Orthorhombic Pb4SSe2Te from first principles

This crystal was built from Ge4SSe2Te (Pm; itself made from GeSe by substitution) by replacing Ge by Pb.

We optimised the atoms and lattice with plane-wave rev-vdW-DF2 in VASP, keeping the symmetry. We then ran the hybrid HSEsol (VASP) and GLLB-SC (GPAW) on the result.

Computing times, on virtual CPUs of a shared server
Method | k-points | One run
rev-vdW-DF2 (VASP) | 6×6×2 | not given
GLLB-SC (GPAW) | 6×6×2 | 6.5 min on 2 CPUs
HSEsol (VASP) | 4×4×1 | not given
One run is the wall time to compute the 8-atom cell from scratch, at fixed geometry with those k-points, plus any analysis of its bands, orbitals and charges, which differs between methods.

Spin-orbit coupling is left out of the properties listed below, though the crystal holds Pb and Te. The formation energy's elemental references include the S8 molecule.

The crystal is orthorhombic, Pmm2 (No. 25), with a = 4.395 Å, b = 12.415 Å, c = 4.427 Å. Its sites are S 1a (0, 0, 0.222); Pb 1d (1/2, 1/2, 0.747), 2g (0, 0.2381, 0.262), 1c (1/2, 0, 0.784); Se 2h (1/2, 0.2472, 0.742); Te 1b (0, 1/2, 0.241).

Property | Method and value
Band gap (eV) | rev-vdW-DF2 gives 0.15, HSEsol gives 0.52, GLLB-SC gives 0.59
Formation energy (eV/atom) | rev-vdW-DF2 gives −0.520
Volume per atom (Å³) | rev-vdW-DF2 gives 30.20

The rev-vdW-DF2 gap is so narrow that the bands may be crossed or inverted. The tight-binding model GFN1-xTB disagrees on the volume per atom, giving 27.29 Å³.